Relaxed structures: Pd

Superlattices of Pd and Cu were built with (001) interfaces. Each has n planes of Pd and then n of Cu, and n was varied. Each stands free: its atoms and lattice relaxed, so the two kinds of layer share one in-plane lattice. The two pure crystals are given unstrained, in the same structure.

Pd (Fm-3m), relaxed in PBE (VASP):
{"group": "Fm-3m", "cell": {"a": 3.941}, "sites": [["Pd", "4a", 0, 0, 0]]}

CuPd (Pm-3m), 1 + 1 superlattice, relaxed in PBE (VASP):
{"group": "Pm-3m", "cell": {"a": 3.015}, "sites": [["Cu", "1a", 0, 0, 0], ["Pd", "1b", 0.5, 0.5, 0.5]]}

CuPd (Pm-3m), 1 + 1 superlattice, relaxed in LDA (Quantum ESPRESSO):
{"group": "Pm-3m", "cell": {"a": 2.93}, "sites": [["Cu", "1a", 0, 0, 0], ["Pd", "1b", 0.5, 0.5, 0.5]]}

CuPd (Pm-3m), 1 + 1 superlattice, relaxed in r2SCAN (VASP):
{"group": "Pm-3m", "cell": {"a": 2.984}, "sites": [["Cu", "1a", 0, 0, 0], ["Pd", "1b", 0.5, 0.5, 0.5]]}

CuPd (Pm-3m), 1 + 1 superlattice, relaxed in vdW-DF-cx (SIESTA):
{"group": "Pm-3m", "cell": {"a": 2.971}, "sites": [["Cu", "1a", 0, 0, 0], ["Pd", "1b", 0.5, 0.5, 0.5]]}

CuPd (P4/nmm), 2 + 2 superlattice, relaxed in PBE (VASP):
{"group": "P4/nmm", "origin": 2, "cell": {"a": 2.761, "c": 7.176}, "sites": [["Cu", "2c", 0.25, 0.25, 0.3893], ["Pd", "2c", 0.25, 0.25, 0.8581]]}

CuPd (P4/mmm), 3 + 3 superlattice, relaxed in PBE (VASP):
{"group": "P4/mmm", "cell": {"a": 2.759, "c": 10.781}, "sites": [["Cu", "1d", 0.5, 0.5, 0.5], ["Cu", "2g", 0, 0, 0.3526], ["Pd", "1a", 0, 0, 0], ["Pd", "2h", 0.5, 0.5, 0.1884]]}

Cu (Fm-3m), relaxed in vdW-DF-cx (SIESTA):
{"group": "Fm-3m", "cell": {"a": 3.569}, "sites": [["Cu", "4a", 0, 0, 0]]}
